Relaxed structures: Ag3AsO3

Biaxial strain was applied to Ag3AsO3 in the (0001) plane. Positive strain is tensile. The atoms and the rest of the lattice relaxed, so that the only stress is the imposed one.

Ag3AsO3 (R3c), relaxed in LDA (CP2K):
{"group": "R3c", "cell": {"a": 7.905, "c": 10.337}, "sites": [["Ag", "18b", 0.1287, 0.458, 0.3319], ["As", "6a", 0, 0, 0.3856], ["O", "18b", 0.105, 0.5524, 0.1334]]}

Ag3AsO3 (R3c), -0.75% biaxial strain in the (0001) plane, relaxed in r2SCAN (VASP):
{"group": "R3c", "cell": {"a": 8.009, "c": 10.654}, "sites": [["Ag", "18b", 0.1261, 0.4589, 0.3315], ["As", "6a", 0, 0, 0.3898], ["O", "18b", 0.1081, 0.5498, 0.1325]]}

Ag3AsO3 (R3c), -0.75% biaxial strain in the (0001) plane, relaxed in PBEsol (Quantum ESPRESSO):
{"group": "R3c", "cell": {"a": 7.95, "c": 10.527}, "sites": [["Ag", "18b", 0.1289, 0.4582, 0.3312], ["As", "6a", 0, 0, 0.3868], ["O", "18b", 0.1041, 0.5494, 0.1338]]}

Ag3AsO3 (R3c), -0.75% biaxial strain in the (0001) plane, relaxed in LDA (CP2K):
{"group": "R3c", "cell": {"a": 7.848, "c": 10.421}, "sites": [["Ag", "18b", 0.1273, 0.4591, 0.3318], ["As", "6a", 0, 0, 0.386], ["O", "18b", 0.1038, 0.5503, 0.1335]]}

Ag3AsO3 (R3c), +0.75% biaxial strain in the (0001) plane, relaxed in r2SCAN (VASP):
{"group": "R3c", "cell": {"a": 8.13, "c": 10.48}, "sites": [["Ag", "18b", 0.1291, 0.456, 0.3318], ["As", "6a", 0, 0, 0.3891], ["O", "18b", 0.1107, 0.5548, 0.1324]]}

Ag3AsO3 (R3c), +0.75% biaxial strain in the (0001) plane, relaxed in PBEsol (Quantum ESPRESSO):
{"group": "R3c", "cell": {"a": 8.071, "c": 10.354}, "sites": [["Ag", "18b", 0.1319, 0.4558, 0.3316], ["As", "6a", 0, 0, 0.3861], ["O", "18b", 0.1067, 0.5533, 0.6337]]}

Ag3AsO3 (R3c), +0.75% biaxial strain in the (0001) plane, relaxed in LDA (CP2K):
{"group": "R3c", "cell": {"a": 7.967, "c": 10.25}, "sites": [["Ag", "18b", 0.1302, 0.4568, 0.3321], ["As", "6a", 0, 0, 0.3853], ["O", "18b", 0.1063, 0.5518, 0.6334]]}

Ag3AsO3 (R3c), +1.5% biaxial strain in the (0001) plane, relaxed in r2SCAN (VASP):
{"group": "R3c", "cell": {"a": 8.19, "c": 10.398}, "sites": [["Ag", "18b", 0.1303, 0.4541, 0.3318], ["As", "6a", 0, 0, 0.3888], ["O", "18b", 0.1102, 0.2213, 0.9659]]}

Ag3AsO3 (R3c), +1.5% biaxial strain in the (0001) plane, relaxed in PBEsol (Quantum ESPRESSO):
{"group": "R3c", "cell": {"a": 8.131, "c": 10.274}, "sites": [["Ag", "18b", 0.1332, 0.4543, 0.3317], ["As", "6a", 0, 0, 0.3858], ["O", "18b", 0.108, 0.5532, 0.6337]]}

Ag3AsO3 (R3c), +1.5% biaxial strain in the (0001) plane, relaxed in LDA (CP2K):
{"group": "R3c", "cell": {"a": 8.026, "c": 10.168}, "sites": [["Ag", "18b", 0.1315, 0.4554, 0.3323], ["As", "6a", 0, 0, 0.385], ["O", "18b", 0.1076, 0.5512, 0.6333]]}

Ag3AsO3 (R3c), +1.5% biaxial strain in the (0001) plane, other dimensions held, relaxed in r2SCAN (VASP):
{"group": "R3c", "cell": {"a": 8.19, "c": 10.567}, "sites": [["Ag", "18b", 0.1296, 0.4526, 0.3306], ["As", "6a", 0, 0, 0.3905], ["O", "18b", 0.1068, 0.2214, 0.4665]]}

Ag3AsO3 (R3c), +1.5% biaxial strain in the (0001) plane, other dimensions held, relaxed in PBEsol (Quantum ESPRESSO):
{"group": "R3c", "cell": {"a": 8.131, "c": 10.436}, "sites": [["Ag", "18b", 0.1326, 0.4537, 0.3308], ["As", "6a", 0, 0, 0.3874], ["O", "18b", 0.1078, 0.5508, 0.134]]}

Ag3AsO3 (R3c), +1.5% biaxial strain in the (0001) plane, other dimensions held, relaxed in LDA (CP2K):
{"group": "R3c", "cell": {"a": 8.026, "c": 10.336}, "sites": [["Ag", "18b", 0.1307, 0.455, 0.3315], ["As", "6a", 0, 0, 0.3865], ["O", "18b", 0.1073, 0.552, 0.1336]]}
